Relaxed structures: GaAl2P2As

In GaAl2P2As, every Ga atom was replaced by B or In. Each began in the structure of GaAl2P2As, and the atoms and the lattice relaxed within its symmetry.

GaAl2P2As (I-4m2), relaxed in PBE (GPAW):
{"group": "I-4m2", "cell": {"a": 3.959, "c": 16.773}, "sites": [["Al", "4e", 0, 0, 0.3371], ["As", "2c", 0, 0.5, 0.25], ["Ga", "2a", 0, 0, 0], ["P", "4f", 0, 0.5, 0.5825]]}

GaAl2P2As (I-4m2), relaxed in PBE+D3 (SIESTA):
{"group": "I-4m2", "cell": {"a": 3.941, "c": 16.705}, "sites": [["Al", "4e", 0, 0, 0.3373], ["As", "2c", 0, 0.5, 0.25], ["Ga", "2a", 0, 0, 0], ["P", "4f", 0, 0.5, 0.5821]]}

BAl2P2As (I-4m2), relaxed in PBE (GPAW):
{"group": "I-4m2", "cell": {"a": 3.677, "c": 16.359}, "sites": [["Al", "4e", 0, 0, 0.3446], ["As", "2c", 0, 0.5, 0.25], ["B", "2a", 0, 0, 0], ["P", "4f", 0, 0.5, 0.5655]]}

BAl2P2As (I-4m2), relaxed in PBE+D3 (SIESTA):
{"group": "I-4m2", "cell": {"a": 3.668, "c": 16.339}, "sites": [["Al", "4e", 0, 0, 0.3445], ["As", "2c", 0, 0.5, 0.25], ["B", "2a", 0, 0, 0], ["P", "4f", 0, 0.5, 0.5657]]}

InAl2P2As (I-4m2), relaxed in PBE (GPAW):
{"group": "I-4m2", "cell": {"a": 4.047, "c": 17.19}, "sites": [["Al", "4e", 0, 0, 0.3332], ["As", "2c", 0, 0.5, 0.25], ["In", "2a", 0, 0, 0], ["P", "4f", 0, 0.5, 0.5908]]}

InAl2P2As (I-4m2), relaxed in PBE+D3 (SIESTA):
{"group": "I-4m2", "cell": {"a": 4.038, "c": 17.158}, "sites": [["Al", "4e", 0, 0, 0.333], ["As", "2c", 0, 0.5, 0.25], ["In", "2a", 0, 0, 0], ["P", "4f", 0, 0.5, 0.5912]]}

InAl2P2As (I-4m2), held on the lattice of GaAl2P2As, relaxed in PBEsol (Quantum ESPRESSO):
{"group": "I-4m2", "cell": {"a": 3.909, "c": 16.569}, "sites": [["Al", "4e", 0, 0, 0.3333], ["As", "2c", 0, 0.5, 0.25], ["In", "2a", 0, 0, 0], ["P", "4f", 0, 0.5, 0.5909]]}

InAl2P2As (I-4m2), held on the lattice of GaAl2P2As, relaxed in PBE (GPAW):
{"group": "I-4m2", "cell": {"a": 3.96, "c": 16.774}, "sites": [["Al", "4e", 0, 0, 0.3332], ["As", "2c", 0, 0.5, 0.25], ["In", "2a", 0, 0, 0], ["P", "4f", 0, 0.5, 0.5911]]}

InAl2P2As (I-4m2), held on the lattice of GaAl2P2As, relaxed in PBE+D3 (SIESTA):
{"group": "I-4m2", "cell": {"a": 3.941, "c": 16.706}, "sites": [["Al", "4e", 0, 0, 0.3331], ["As", "2c", 0, 0.5, 0.25], ["In", "2a", 0, 0, 0], ["P", "4f", 0, 0.5, 0.5914]]}
